Computed properties of TiTaMo4 (Cmmm)

The starting structure is a calculated one from the Alexandria database (agm005790651).

How was it computed?
r2SCAN: meta-GGA DFT (our DFT code), gave the structure
HSE06: hybrid DFT (our DFT code), relaxed for itself

Computing times, on virtual CPUs of a shared AMD EPYC server
Method | k-points | One run
r2SCAN (our DFT code) | 10×10×9 | 62 s on 1 CPU
r2SCAN-L (VASP) | 10×10×9 | not given
r2SCAN+SOC (our DFT code) | 10×10×9 | 83 s on 2 CPUs
HSE12s (our DFT code) | 8×8×7 | 57 s on 6 CPUs
HSE06 (our DFT code) | 8×8×7 | 45 s on 6 CPUs
PBEsol+DMFT (w2dynamics) | 8×8×8 | not given
One run is the wall time to compute the 6-atom cell from scratch, at fixed geometry with those k-points, plus any analysis of its bands, orbitals and charges, which differs between methods. DMFT's k-points and times are for primitive cells, which can have fewer atoms, and one run covers its bands and all the iterations of its loop.

The plasma energy is the unscreened one, from the bands' slopes on the Fermi surface, which was sampled on a fine grid of its own, and not on the k-mesh. It is not the plasmon's energy, which is shifted by transitions between bands. Among metals that have been measured, Drude fits to optical data mostly come within 10% of such values for simple and noble metals. They are up to about 40% lower for transition metals and their compounds, and lower still for strongly correlated ones. The mean over directions is a root mean square. Spin-orbit coupling can matter with Ta: in tests on metals with 5d elements, it lowered the plasma energy by 5% typically and 17% at most. The resistivity is only the part that phonons cause in a perfect, ordered crystal, by the Boltzmann equation with harmonic phonons and no thermal expansion. In tests, half of 74 compounds measured 1.1 to 2 times r2SCAN's value, or 1.2 to 2.1 times PBEsol's, in part from their defects. A quarter measured more, carbides often several times as much, and a few about a third less than was computed. Spin-orbit coupling is left out, and can matter with Ta: in tests with Ta, W, Re, Ir and Pt, leaving it out put the resistivity 4 to 36% low. The mean over directions is the inverse of the mean conductivity, and is near a polycrystal's value. HSE06 tends to make a metal's bands too wide and its moments too large, so a GGA is often nearer to measurement.

Where are the atoms?
The crystal is orthorhombic (Cmmm). Its primitive cell in extended XYZ format, in Å:
6
Lattice="2.2342 -4.8144 0 2.2342 4.8144 0 0 0 4.4639" pbc="T T T"
Ti 0 0 0
Mo 2.234 -1.668 0
Mo 2.234 1.668 0
Mo 2.234 -3.162 2.232
Mo 2.234 3.162 2.232
Ta 2.234 0 2.232

What is known of its stability?
At 0 K, r2SCAN finds no imaginary vibration in a supercell of 162 atoms.

What does the calculation predict?
Method | Formation energy (eV/atom) | Volume per atom (Å³) | Resistivity from phonons at 300 K (mean over directions), in μΩ cm | Drude plasma energy (mean over directions), in eV
r2SCAN | −0.175 | 16.00 | 6.20 | 6.42
HSE06 | −0.174 | 15.83 | n/a | n/a

It has no band gap in r2SCAN. It has none in HSE12s or HSE06 either. Dynamical mean-field theory (PBEsol+DMFT in w2dynamics; U = 3.2 eV and J = 0.53 eV on Mo d; U = 3.7 eV and J = 0.57 eV on Ti d) describes the paramagnet at 600 K. Such results depend on U and J. The paramagnet is a Fermi liquid. It has a mass enhancement of 1.1 and no large unscreened d moment.